Crystal record: W2V2S5Te3 (Cm)

The starting structure is that of WS2 (P6_3/mmc), with 3/8 of the S replaced by Te and 1/2 of the W replaced by V in one ordered arrangement.

How was it computed?
We optimised the atoms and lattice with plane-wave r2SCAN+D3(BJ) in our DFT code, keeping the symmetry. For comparison we relaxed it with PBE+D3(BJ) (our DFT code).

Computing times, on virtual CPUs of a shared Intel Xeon (Granite Rapids) server
Method | k-points | One run
r2SCAN+D3(BJ) (our DFT code) | 10×6×10 | 2.5 min on 12 CPUs
r2SCAN+D3(BJ) (VASP) | 10×6×10 | not given
PBE+D3(BJ) (our DFT code) | 10×6×10 | 3.8 min on 4 CPUs
r2SCAN+rVV10 (our DFT code) | 10×6×10 | 2 min on 6 CPUs
One run is the wall time to compute the 12-atom cell from scratch, at fixed geometry with those k-points, plus any analysis of its bands, orbitals and charges, which differs between methods.

The density of states is a broadened average over interpolated bands, and can be 20% or more from the value at the Fermi level itself. The formation energy's elemental references include the S8 molecule.

What does the calculation predict?
Method | Formation energy (eV/atom) | Volume per atom (Å³) | Density of states within 0.4 eV of E_F (states/eV per atom)
r2SCAN+D3(BJ) | −0.700 | 20.26 | 0.42
PBE+D3(BJ) | −0.658 | 19.31 | 0.47

It has no band gap in r2SCAN+D3(BJ), and the states at the Fermi level are mainly V d and W d.

Where are the atoms?
The crystal is monoclinic (Cm). Its primitive cell in POSCAR format:
W2V2S5Te3
1.0
0 -3.3156 0
-5.7383 0 0.0136
1.7119 1.6578 -12.7804
S V Te W
5 2 3 2
Direct
0.4384 0.6286 0.8767
0.566 0.3722 0.1321
0.3202 0.5561 0.6404
0.1751 0.9262 0.3503
0.0586 0.8579 0.1171
0.8791 0.4631 0.7581
0.1176 0.5714 0.2352
0.6911 0.444 0.3822
0.949 0.1531 0.8981
0.8086 0.0668 0.6173
0.3791 0.9069 0.7582
0.6171 0.0538 0.2343